Trigonal Rh7Pt2 from first principles

The starting structure is a calculated one from the Alexandria database (agm005532469).

Method
VASP relaxed the cell in r2SCAN, with PBE PAW potentials (Rh_pv, Pt), a 450 eV cutoff, Gaussian smearing of 0.1 eV. A copy was also relaxed with the machine-learned potential PET-MAD-S 1.6.

Computing times, on virtual CPUs of a shared Intel Xeon server
Method | k-points | One run
r2SCAN (VASP) | 8×8×5 | not given
r2SCAN (GPAW) | 8×8×5 | 2.2 min on 8 CPUs
mBEEF (VASP) | 8×8×5 | not given
PET-MAD-S 1.6 | n/a | under 1 s on 1 CPU
PBEsol+DMFT (w2dynamics) | 8×8×6 | not given
One run is the wall time to compute the 9-atom cell from scratch, at fixed geometry with those k-points, plus any analysis of its bands, orbitals and charges, which differs between methods. DMFT's k-points and times are for primitive cells, which can have fewer atoms, and one run covers its bands and all the iterations of its loop.

The density of states is a broadened average over interpolated bands, and can be 20% or more from the value at the Fermi level itself.

Properties
Method | Formation energy (eV/atom) | Volume per atom (Å³) | Bulk modulus (GPa) | Density of states at E_F (states/eV per atom)
r2SCAN | −0.011 | 14.13 | n/a | 1.46
PET-MAD-S 1.6 | −0.042 | 14.11 | 244 | n/a

It has no band gap in r2SCAN, and the states at the Fermi level are mainly Rh d. Dynamical mean-field theory (PBEsol+DMFT in w2dynamics; U = 4.5 eV and J = 0.67 eV on Rh d) describes the paramagnet at 600 K. Such results depend on U and J. The paramagnet is a Fermi liquid. It has a mass enhancement of 1.2 and no large unscreened d moment.

Stability
At 0 K, PET-MAD-S 1.6 finds no imaginary vibration in a supercell of 72 atoms.

Structure
The crystal is trigonal (P-31m). Its primitive cell in POSCAR format:
Rh7Pt2
1.0
4.6977 0 0
-2.3489 4.0683 0
0 0 6.6517
Rh Pt
7 2
Direct
0 0 0
0.3314 0 0.3382
0.6686 0 0.6618
0 0.3314 0.3382
0 0.6686 0.6618
0.6686 0.6686 0.3382
0.3314 0.3314 0.6618
0.3333 0.6667 0
0.6667 0.3333 0